Relaxed structures: GeI3

Biaxial strain was applied to GeI3 in the (10-10) plane. Positive strain is tensile. The atoms and the rest of the lattice relaxed, so that the only stress is the imposed one.

GeI3 (R-3), relaxed in PBEsol+D3 (SIESTA):
{"group": "R-3", "cell": {"a": 7.049, "c": 21.581}, "sites": [["Ge", "6c", 0, 0, 0.0567], ["I", "18f", 0.0025, 0.6538, 0.0888]]}

GeI3 (R-3), -3% biaxial strain in the (10-10) plane, relaxed in HSE06+D3 (VASP):
{"group": "P-1", "cell": {"a": 7.204, "b": 7.449, "c": 8.68, "alpha": 64.98, "beta": 65.49, "gamma": 61.11}, "sites": [["Ge", "2i", 0.052, 0.0532, 0.8383], ["I", "2i", 0.0865, 0.761, 0.743], ["I", "2i", 0.2449, 0.5997, 0.2619], ["I", "2i", 0.4113, 0.0991, 0.7333]]}

GeI3 (R-3), -3% biaxial strain in the (10-10) plane, relaxed in rev-vdW-DF2 (Quantum ESPRESSO):
{"group": "P-1", "cell": {"a": 7.011, "b": 7.258, "c": 8.349, "alpha": 64.74, "beta": 65.19, "gamma": 61.18}, "sites": [["Ge", "2i", 0.0539, 0.0555, 0.8312], ["I", "2i", 0.0838, 0.7482, 0.7387], ["I", "2i", 0.2571, 0.5801, 0.2656], ["I", "2i", 0.4303, 0.0975, 0.7282]]}

GeI3 (R-3), -3% biaxial strain in the (10-10) plane, relaxed in r2SCAN+D3(BJ) (VASP):
{"group": "P-1", "cell": {"a": 7.029, "b": 7.275, "c": 8.383, "alpha": 64.76, "beta": 65.23, "gamma": 61.15}, "sites": [["Ge", "2i", 0.0532, 0.055, 0.8333], ["I", "2i", 0.0842, 0.7531, 0.7397], ["I", "2i", 0.2523, 0.5857, 0.2647], ["I", "2i", 0.4246, 0.097, 0.7297]]}

GeI3 (R-3), -3% biaxial strain in the (10-10) plane, relaxed in PBEsol+D3 (SIESTA):
{"group": "P-1", "cell": {"a": 6.837, "b": 7.084, "c": 8.045, "alpha": 64.41, "beta": 64.88, "gamma": 61.22}, "sites": [["Ge", "2i", 0.0551, 0.0576, 0.8259], ["I", "2i", 0.0798, 0.7398, 0.7385], ["I", "2i", 0.2653, 0.5669, 0.2659], ["I", "2i", 0.4432, 0.0933, 0.7273]]}

GeI3 (R-3), -1.5% biaxial strain in the (10-10) plane, relaxed in HSE06+D3 (VASP):
{"group": "P-1", "cell": {"a": 7.315, "b": 7.442, "c": 8.798, "alpha": 65.2, "beta": 65.44, "gamma": 60.57}, "sites": [["Ge", "2i", 0.0524, 0.0527, 0.8403], ["I", "2i", 0.0915, 0.7602, 0.7427], ["I", "2i", 0.2427, 0.5995, 0.2598], ["I", "2i", 0.4068, 0.0974, 0.7381]]}

GeI3 (R-3), -1.5% biaxial strain in the (10-10) plane, relaxed in rev-vdW-DF2 (Quantum ESPRESSO):
{"group": "P-1", "cell": {"a": 7.12, "b": 7.238, "c": 8.463, "alpha": 64.92, "beta": 65.13, "gamma": 60.55}, "sites": [["Ge", "2i", 0.0547, 0.0552, 0.8332], ["I", "2i", 0.0897, 0.7478, 0.737], ["I", "2i", 0.2548, 0.579, 0.2651], ["I", "2i", 0.4263, 0.096, 0.7323]]}

GeI3 (R-3), -1.5% biaxial strain in the (10-10) plane, relaxed in r2SCAN+D3(BJ) (VASP):
{"group": "P-1", "cell": {"a": 7.137, "b": 7.256, "c": 8.497, "alpha": 64.95, "beta": 65.17, "gamma": 60.55}, "sites": [["Ge", "2i", 0.054, 0.0545, 0.8353], ["I", "2i", 0.0897, 0.7526, 0.7383], ["I", "2i", 0.2499, 0.5848, 0.2638], ["I", "2i", 0.4206, 0.0954, 0.7338]]}

GeI3 (R-3), -1.5% biaxial strain in the (10-10) plane, relaxed in PBEsol+D3 (SIESTA):
{"group": "P-1", "cell": {"a": 6.942, "b": 7.061, "c": 8.154, "alpha": 64.6, "beta": 64.81, "gamma": 60.58}, "sites": [["Ge", "2i", 0.0563, 0.0571, 0.8278], ["I", "2i", 0.0858, 0.7399, 0.7358], ["I", "2i", 0.2625, 0.5657, 0.2663], ["I", "2i", 0.4396, 0.0917, 0.7309]]}

GeI3 (R-3), +1.5% biaxial strain in the (10-10) plane, relaxed in HSE06+D3 (VASP):
{"group": "P-1", "cell": {"a": 7.418, "b": 7.42, "c": 9.013, "alpha": 65.9, "beta": 65.9, "gamma": 61.06}, "sites": [["Ge", "2i", 0.0525, 0.0509, 0.8445], ["I", "2i", 0.0987, 0.3993, 0.7435], ["I", "2i", 0.2383, 0.911, 0.2547], ["I", "2i", 0.398, 0.7617, 0.7471]]}

GeI3 (R-3), +1.5% biaxial strain in the (10-10) plane, relaxed in rev-vdW-DF2 (Quantum ESPRESSO):
{"group": "P-1", "cell": {"a": 7.225, "b": 7.225, "c": 8.671, "alpha": 65.59, "beta": 65.59, "gamma": 61.02}, "sites": [["Ge", "2i", 0.0533, 0.0549, 0.837], ["I", "2i", 0.0906, 0.7495, 0.7375], ["I", "2i", 0.2502, 0.5834, 0.2607], ["I", "2i", 0.4178, 0.0995, 0.7354]]}

GeI3 (R-3), +1.5% biaxial strain in the (10-10) plane, relaxed in r2SCAN+D3(BJ) (VASP):
{"group": "P-1", "cell": {"a": 7.244, "b": 7.246, "c": 8.707, "alpha": 65.61, "beta": 65.61, "gamma": 61.01}, "sites": [["Ge", "2i", 0.0542, 0.0527, 0.8392], ["I", "2i", 0.0984, 0.4124, 0.7374], ["I", "2i", 0.2458, 0.9101, 0.2606], ["I", "2i", 0.411, 0.7546, 0.7411]]}

GeI3 (R-3), +1.5% biaxial strain in the (10-10) plane, relaxed in PBEsol+D3 (SIESTA):
{"group": "P-1", "cell": {"a": 7.041, "b": 7.041, "c": 8.352, "alpha": 65.28, "beta": 65.28, "gamma": 61.07}, "sites": [["Ge", "2i", 0.0552, 0.0567, 0.8317], ["I", "2i", 0.0878, 0.7424, 0.7341], ["I", "2i", 0.2571, 0.57, 0.2639], ["I", "2i", 0.4318, 0.0962, 0.7318]]}

GeI3 (R-3), +3% biaxial strain in the (10-10) plane, relaxed in HSE06+D3 (VASP):
{"group": "P-1", "cell": {"a": 7.419, "b": 7.423, "c": 9.097, "alpha": 66.51, "beta": 66.51, "gamma": 62.04}, "sites": [["Ge", "2i", 0.052, 0.0494, 0.8466], ["I", "2i", 0.1003, 0.396, 0.7457], ["I", "2i", 0.2364, 0.9171, 0.2524], ["I", "2i", 0.3931, 0.7645, 0.751]]}

GeI3 (R-3), +3% biaxial strain in the (10-10) plane, relaxed in rev-vdW-DF2 (Quantum ESPRESSO):
{"group": "P-1", "cell": {"a": 7.227, "b": 7.228, "c": 8.764, "alpha": 66.07, "beta": 66.07, "gamma": 62.0}, "sites": [["Ge", "2i", 0.052, 0.0544, 0.839], ["I", "2i", 0.0859, 0.7513, 0.7397], ["I", "2i", 0.2472, 0.5887, 0.2576], ["I", "2i", 0.4143, 0.1031, 0.7359]]}

GeI3 (R-3), +3% biaxial strain in the (10-10) plane, relaxed in r2SCAN+D3(BJ) (VASP):
{"group": "P-1", "cell": {"a": 7.246, "b": 7.249, "c": 8.795, "alpha": 66.14, "beta": 66.14, "gamma": 61.98}, "sites": [["Ge", "2i", 0.0538, 0.0513, 0.8412], ["I", "2i", 0.1014, 0.4089, 0.7384], ["I", "2i", 0.2439, 0.915, 0.2587], ["I", "2i", 0.406, 0.7572, 0.7446]]}

GeI3 (R-3), +3% biaxial strain in the (10-10) plane, relaxed in PBEsol+D3 (SIESTA):
{"group": "P-1", "cell": {"a": 7.04, "b": 7.04, "c": 8.442, "alpha": 65.75, "beta": 65.76, "gamma": 62.08}, "sites": [["Ge", "2i", 0.0538, 0.0563, 0.8336], ["I", "2i", 0.0842, 0.7444, 0.7351], ["I", "2i", 0.2539, 0.5754, 0.2619], ["I", "2i", 0.4284, 0.1009, 0.7304]]}

GeI3 (R-3), +3% biaxial strain in the (10-10) plane, other dimensions held, relaxed in HSE06+D3 (VASP):
{"group": "P-1", "cell": {"a": 7.483, "b": 7.483, "c": 9.123, "alpha": 66.18, "beta": 66.18, "gamma": 61.48}, "sites": [["Ge", "2i", 0.0492, 0.0521, 0.8466], ["I", "2i", 0.086, 0.7644, 0.7481], ["I", "2i", 0.2367, 0.608, 0.249], ["I", "2i", 0.3933, 0.1005, 0.7454]]}

GeI3 (R-3), +3% biaxial strain in the (10-10) plane, other dimensions held, relaxed in rev-vdW-DF2 (Quantum ESPRESSO):
{"group": "P-1", "cell": {"a": 7.283, "b": 7.283, "c": 8.776, "alpha": 65.88, "beta": 65.88, "gamma": 61.48}, "sites": [["Ge", "2i", 0.0523, 0.0541, 0.839], ["I", "2i", 0.0895, 0.752, 0.7393], ["I", "2i", 0.247, 0.5899, 0.2584], ["I", "2i", 0.4122, 0.102, 0.737]]}

GeI3 (R-3), +3% biaxial strain in the (10-10) plane, other dimensions held, relaxed in r2SCAN+D3(BJ) (VASP):
{"group": "P-1", "cell": {"a": 7.301, "b": 7.301, "c": 8.811, "alpha": 65.91, "beta": 65.91, "gamma": 61.48}, "sites": [["Ge", "2i", 0.0517, 0.0535, 0.8412], ["I", "2i", 0.0883, 0.7566, 0.7414], ["I", "2i", 0.2424, 0.5952, 0.2563], ["I", "2i", 0.4071, 0.1004, 0.7393]]}

GeI3 (R-3), +3% biaxial strain in the (10-10) plane, other dimensions held, relaxed in PBEsol+D3 (SIESTA):
{"group": "P-1", "cell": {"a": 7.102, "b": 7.102, "c": 8.454, "alpha": 65.56, "beta": 65.56, "gamma": 61.48}, "sites": [["Ge", "2i", 0.0544, 0.0561, 0.8335], ["I", "2i", 0.0878, 0.7457, 0.7343], ["I", "2i", 0.253, 0.5764, 0.2631], ["I", "2i", 0.4262, 0.0991, 0.7319]]}
